Tetragonal Ca2AgAu4Sb3 from first principles

This crystal was derived from Ba2AgAu4Sb3 (P-4m2) by replacing Ba by Ca.

Our DFT code relaxed the cell in r2SCAN, with our DFT code's soft PAW datasets, plane waves to 500 eV, Gaussian smearing of 0.1 eV. A copy was also relaxed with PBEsol (our DFT code) and the machine-learned potential PET-MAD-S 1.6.

Computing times, on virtual CPUs of a shared AMD EPYC server
Method | k-points | One run
r2SCAN (our DFT code) | 7×7×3 | 67 s on 1 CPU
PBEsol (our DFT code) | 7×7×3 | 41 s on 1 CPU
MN15-L (VASP) | 7×7×3 | not given
r2SCAN+SOC (our DFT code) | 7×7×3 | 84 s on 2 CPUs
HSE06 (our DFT code) | 7×7×3 | 69 s on 8 CPUs
PET-MAD-S 1.6 | n/a | under 1 s on 1 CPU
One run is the wall time to compute the 10-atom cell from scratch, at fixed geometry with those k-points, plus any analysis of its bands, orbitals and charges, which differs between methods.

A machine-learned potential finds that this structure, once disturbed, distorts and gains at least 21 meV per atom. The density of states is a broadened average over interpolated bands, and can be 20% or more from the value at the Fermi level itself.

Property | r2SCAN | PBEsol | PET-MAD-S 1.6
Formation energy (eV/atom) | −0.478 | −0.440 | −0.482
Volume per atom (Å³) | 23.77 | 23.10 | 23.77
Bulk modulus (GPa) | n/a | n/a | 69
Density of states at E_F (states/eV per atom) | 0.29 | 0.33 | n/a
Highest phonon at Γ (cm⁻¹) | 192 | n/a | 196

It has no band gap in r2SCAN. It has none in HSE06 either.

At 0 K, r2SCAN finds it unstable, with imaginary vibration at the zone centre (down to 32i cm⁻¹).

The crystal is tetragonal (P-4m2). Its primitive cell in extended XYZ format, in Å:
10
Lattice="4.4758 0 0 0 4.4758 0 0 0 11.8653" pbc="T T T"
Ag 0 0 0
Sb 2.238 2.238 0
Sb 0 2.238 7.591
Sb 2.238 0 4.274
Ca 0 2.238 3.071
Ca 2.238 0 8.794
Au 2.238 2.238 5.933
Au 0 0 5.933
Au 0 2.238 10.203
Au 2.238 0 1.663